Relaxed structures: Ti12NiAl3

In Ti12NiAl3, one Al atom in 6 (site 2 of 2) was replaced by Ge or Cd. All runs used one cell of 32 atoms, in which the atoms and the lattice relaxed.

Ti12NiAl3 (P4/mmm), relaxed in HSE06:
{"group": "P4/mmm", "cell": {"a": 3.997, "c": 16.139}, "sites": [["Al", "1d", 0.5, 0.5, 0.5], ["Al", "2h", 0.5, 0.5, 0.2457], ["Ni", "1c", 0.5, 0.5, 0], ["Ti", "1a", 0, 0, 0], ["Ti", "1b", 0, 0, 0.5], ["Ti", "2g", 0, 0, 0.2443], ["Ti", "4i", 0, 0.5, 0.1211], ["Ti", "4i", 0, 0.5, 0.3743]]}

Ti12NiAl3 (P4/mmm), relaxed in HISS:
{"group": "P4/mmm", "cell": {"a": 3.985, "c": 16.197}, "sites": [["Al", "1d", 0.5, 0.5, 0.5], ["Al", "2h", 0.5, 0.5, 0.2453], ["Ni", "1c", 0.5, 0.5, 0], ["Ti", "1a", 0, 0, 0], ["Ti", "1b", 0, 0, 0.5], ["Ti", "2g", 0, 0, 0.2433], ["Ti", "4i", 0, 0.5, 0.121], ["Ti", "4i", 0, 0.5, 0.3741]]}

Ge substituting for Al (site 2 of 2) in Ti12NiAl3 (P4/mmm), 1 in 6, relaxed in r2SCAN:
{"group": "I4mm", "cell": {"a": 5.657, "c": 32.117}, "sites": [["Al", "2a", 0, 0, 0.2501], ["Al", "2a", 0, 0, 0.3773], ["Al", "2a", 0, 0, 0.6226], ["Al", "2a", 0, 0, 0.7494], ["Al", "2a", 0, 0, 0.8774], ["Ge", "2a", 0, 0, 0.1222], ["Ni", "2a", 0, 0, 0.0001], ["Ni", "2a", 0, 0, 0.5004], ["Ti", "4b", 0, 0.5, 0.0006], ["Ti", "4b", 0, 0.5, 0.1224], ["Ti", "4b", 0, 0.5, 0.2495], ["Ti", "4b", 0, 0.5, 0.3777], ["Ti", "8c", 0.2484, 0.2484, 0.1862], ["Ti", "8c", 0.2494, 0.2494, 0.0604], ["Ti", "8c", 0.2496, 0.2496, 0.8129], ["Ti", "8c", 0.2499, 0.2499, 0.9405]]}

Ge substituting for Al (site 2 of 2) in Ti12NiAl3 (P4/mmm), 1 in 6, relaxed in PBEsol:
{"group": "I4mm", "cell": {"a": 5.609, "c": 31.779}, "sites": [["Al", "2a", 0, 0, 0.2501], ["Al", "2a", 0, 0, 0.3772], ["Al", "2a", 0, 0, 0.6227], ["Al", "2a", 0, 0, 0.7493], ["Al", "2a", 0, 0, 0.8774], ["Ge", "2a", 0, 0, 0.1223], ["Ni", "2a", 0, 0, 0.0001], ["Ni", "2a", 0, 0, 0.5006], ["Ti", "4b", 0, 0.5, 0.0006], ["Ti", "4b", 0, 0.5, 0.1225], ["Ti", "4b", 0, 0.5, 0.2494], ["Ti", "4b", 0, 0.5, 0.3777], ["Ti", "8c", 0.248, 0.248, 0.1861], ["Ti", "8c", 0.2492, 0.2492, 0.0604], ["Ti", "8c", 0.2494, 0.2494, 0.8128], ["Ti", "8c", 0.2498, 0.2498, 0.4406]]}

Ge substituting for Al (site 2 of 2) in Ti12NiAl3 (P4/mmm), 1 in 6, relaxed in HSE06:
{"group": "I4mm", "cell": {"a": 5.643, "c": 32.222}, "sites": [["Al", "2a", 0, 0, 0.2501], ["Al", "2a", 0, 0, 0.3772], ["Al", "2a", 0, 0, 0.6227], ["Al", "2a", 0, 0, 0.7494], ["Al", "2a", 0, 0, 0.8773], ["Ge", "2a", 0, 0, 0.1225], ["Ni", "2a", 0, 0, 0.0001], ["Ni", "2a", 0, 0, 0.5002], ["Ti", "4b", 0, 0.5, 0.0006], ["Ti", "4b", 0, 0.5, 0.1223], ["Ti", "4b", 0, 0.5, 0.2495], ["Ti", "4b", 0, 0.5, 0.378], ["Ti", "8c", 0.2484, 0.2484, 0.1863], ["Ti", "8c", 0.2487, 0.2487, 0.0611], ["Ti", "8c", 0.2491, 0.2491, 0.9398], ["Ti", "8c", 0.2495, 0.2495, 0.8127]]}

Ge substituting for Al (site 2 of 2) in Ti12NiAl3 (P4/mmm), 1 in 6, relaxed in HISS:
{"group": "I4mm", "cell": {"a": 5.624, "c": 32.356}, "sites": [["Al", "2a", 0, 0, 0.2501], ["Al", "2a", 0, 0, 0.3774], ["Al", "2a", 0, 0, 0.6226], ["Al", "2a", 0, 0, 0.7495], ["Al", "2a", 0, 0, 0.8774], ["Ge", "2a", 0, 0, 0.1225], ["Ni", "2a", 0, 0, 0.0004], ["Ni", "2a", 0, 0, 0.5], ["Ti", "4b", 0, 0.5, 0.0007], ["Ti", "4b", 0, 0.5, 0.1219], ["Ti", "4b", 0, 0.5, 0.2494], ["Ti", "4b", 0, 0.5, 0.3784], ["Ti", "8c", 0.2485, 0.2485, 0.1863], ["Ti", "8c", 0.2493, 0.2493, 0.8128], ["Ti", "8c", 0.2497, 0.2497, 0.061], ["Ti", "8c", 0.2497, 0.2497, 0.9398]]}

Cd substituting for Al (site 2 of 2) in Ti12NiAl3 (P4/mmm), 1 in 6, relaxed in r2SCAN:
{"group": "I4mm", "cell": {"a": 5.691, "c": 32.19}, "sites": [["Al", "2a", 0, 0, 0.25], ["Al", "2a", 0, 0, 0.3774], ["Al", "2a", 0, 0, 0.6227], ["Al", "2a", 0, 0, 0.751], ["Al", "2a", 0, 0, 0.8774], ["Cd", "2a", 0, 0, 0.1228], ["Ni", "2a", 0, 0, 0.0002], ["Ni", "2a", 0, 0, 0.4995], ["Ti", "4b", 0, 0.5, 0.122], ["Ti", "4b", 0, 0.5, 0.2503], ["Ti", "4b", 0, 0.5, 0.3776], ["Ti", "4b", 0, 0.5, 0.4996], ["Ti", "8c", 0.244, 0.244, 0.6882], ["Ti", "8c", 0.2447, 0.2447, 0.5582], ["Ti", "8c", 0.2487, 0.2487, 0.3135], ["Ti", "8c", 0.2493, 0.2493, 0.44]]}

Cd substituting for Al (site 2 of 2) in Ti12NiAl3 (P4/mmm), 1 in 6, relaxed in PBEsol:
{"group": "I4mm", "cell": {"a": 5.642, "c": 31.842}, "sites": [["Al", "2a", 0, 0, 0.2499], ["Al", "2a", 0, 0, 0.3775], ["Al", "2a", 0, 0, 0.6227], ["Al", "2a", 0, 0, 0.751], ["Al", "2a", 0, 0, 0.8773], ["Cd", "2a", 0, 0, 0.1229], ["Ni", "2a", 0, 0, 0.0004], ["Ni", "2a", 0, 0, 0.4994], ["Ti", "4b", 0, 0.5, 0.122], ["Ti", "4b", 0, 0.5, 0.2504], ["Ti", "4b", 0, 0.5, 0.3776], ["Ti", "4b", 0, 0.5, 0.4995], ["Ti", "8c", 0.2445, 0.2445, 0.6882], ["Ti", "8c", 0.2454, 0.2454, 0.5581], ["Ti", "8c", 0.249, 0.249, 0.3136], ["Ti", "8c", 0.2496, 0.2496, 0.9401]]}

Cd substituting for Al (site 2 of 2) in Ti12NiAl3 (P4/mmm), 1 in 6, relaxed in HSE06:
{"group": "I4mm", "cell": {"a": 5.69, "c": 32.156}, "sites": [["Al", "2a", 0, 0, 0.2499], ["Al", "2a", 0, 0, 0.3776], ["Al", "2a", 0, 0, 0.6226], ["Al", "2a", 0, 0, 0.7509], ["Al", "2a", 0, 0, 0.8776], ["Cd", "2a", 0, 0, 0.1229], ["Ni", "2a", 0, 0, 0.4984], ["Ni", "2a", 0, 0, 0.9997], ["Ti", "4b", 0, 0.5, 0.0002], ["Ti", "4b", 0, 0.5, 0.1214], ["Ti", "4b", 0, 0.5, 0.2497], ["Ti", "4b", 0, 0.5, 0.3778], ["Ti", "8c", 0.2417, 0.2417, 0.6883], ["Ti", "8c", 0.2423, 0.2423, 0.5588], ["Ti", "8c", 0.2474, 0.2474, 0.4398], ["Ti", "8c", 0.248, 0.248, 0.3136]]}

Cd substituting for Al (site 2 of 2) in Ti12NiAl3 (P4/mmm), 1 in 6, relaxed in HISS:
{"group": "I4mm", "cell": {"a": 5.697, "c": 32.016}, "sites": [["Al", "2a", 0, 0, 0.25], ["Al", "2a", 0, 0, 0.3779], ["Al", "2a", 0, 0, 0.6222], ["Al", "2a", 0, 0, 0.7505], ["Al", "2a", 0, 0, 0.8787], ["Cd", "2a", 0, 0, 0.1222], ["Ni", "2a", 0, 0, 0.497], ["Ni", "2a", 0, 0, 0.9999], ["Ti", "4b", 0, 0.5, 0.0008], ["Ti", "4b", 0, 0.5, 0.1206], ["Ti", "4b", 0, 0.5, 0.2495], ["Ti", "4b", 0, 0.5, 0.3786], ["Ti", "8c", 0.2401, 0.2401, 0.5584], ["Ti", "8c", 0.2421, 0.2421, 0.688], ["Ti", "8c", 0.2442, 0.2442, 0.4403], ["Ti", "8c", 0.2491, 0.2491, 0.314]]}
